Relaxed structures: MoAs

The amount of P in MoAs was varied, by putting it in place of one As atom in cells of 32 and 8 atoms. In each cell the atoms and the lattice relaxed.

P substituting for As in MoAs (P63/mmc), 6.25% P, relaxed in PBEsol (VASP):
{"group": "P3m1", "cell": {"a": 6.616, "c": 13.294}, "sites": [["As", "1a", 0, 0, 0.1242], ["As", "1c", "2/3", "1/3", 0.6211], ["As", "1c", "2/3", "1/3", 0.8735], ["As", "3d", 0.1663, 0.3326, 0.8746], ["As", "3d", 0.1672, 0.3345, 0.6257], ["As", "3d", 0.5002, 0.0005, 0.1278], ["As", "3d", 0.5008, 0.0016, 0.375], ["Mo", "1b", "1/3", "2/3", 0.0003], ["Mo", "1b", "1/3", "2/3", 0.2509], ["Mo", "1b", "1/3", "2/3", 0.4989], ["Mo", "1b", "1/3", "2/3", 0.7499], ["Mo", "3d", 0.3127, 0.1563, 0.4971], ["Mo", "3d", 0.3246, 0.1623, 0.2526], ["Mo", "3d", 0.3346, 0.1673, 0.7496], ["Mo", "3d", 0.337, 0.1685, 0.0004], ["P", "1a", 0, 0, 0.3727]]}

P substituting for As in MoAs (P63/mmc), 25% P, relaxed in PBEsol (VASP):
8
Lattice="3.2756 0 0 -1.6378 2.8368 0 0 0 13.255" pbc="T T T"
Mo 0 0 0.023
As 0 1.891 1.725
Mo 0 0 3.42
P 0 1.891 4.962
Mo 0 0 6.514
As 1.638 0.946 8.239
Mo 0 0 9.918
As 1.638 0.946 11.591
